Relaxed structures: TeO3

In TeO3, a fraction x of the Te atoms was replaced by Se. Every composition used one cell of 16 atoms with 4 of these sites, and the atoms and the lattice relaxed.

Te3SeO12 (P2), relaxed in PBEsol:
{"group": "P2", "cell": {"a": 4.787, "b": 8.255, "c": 5.052, "beta": 91.6}, "sites": [["O", "2e", 0.2087, 0.9174, 0.7091], ["O", "2e", 0.2101, 0.0664, 0.1773], ["O", "2e", 0.2356, 0.7582, 0.1456], ["O", "2e", 0.2554, 0.2455, 0.6423], ["O", "2e", 0.2812, 0.5792, 0.676], ["O", "2e", 0.2818, 0.4303, 0.1764], ["Se", "1a", 0, 0.9083, 0], ["Te", "1b", 0, 0.0855, 0.5], ["Te", "1c", 0.5, 0.6036, 0], ["Te", "1d", 0.5, 0.4083, 0.5]]}

TeSeO6 (Pnn2), relaxed in PBEsol:
{"group": "Pnn2", "cell": {"a": 4.726, "b": 4.951, "c": 8.092}, "sites": [["O", "4c", 0.2118, 0.2989, 0.079], ["O", "4c", 0.2148, 0.8306, 0.9288], ["O", "4c", 0.2312, 0.8524, 0.2455], ["Se", "2a", 0, 0, 0.0904], ["Te", "2b", 0, 0.5, 0.9031]]}

TeSe3O12 (P2), relaxed in PBEsol:
{"group": "P2", "cell": {"a": 4.642, "b": 7.991, "c": 4.836, "beta": 91.48}, "sites": [["O", "2e", 0.2098, 0.0793, 0.1931], ["O", "2e", 0.2112, 0.9291, 0.6948], ["O", "2e", 0.2373, 0.7599, 0.1512], ["O", "2e", 0.2552, 0.2455, 0.6512], ["O", "2e", 0.2789, 0.5668, 0.662], ["O", "2e", 0.2848, 0.4156, 0.1916], ["Se", "1a", 0, 0.916, 0], ["Se", "1b", 0, 0.0952, 0.5], ["Se", "1d", 0.5, 0.3997, 0.5], ["Te", "1c", 0.5, 0.5967, 0]]}
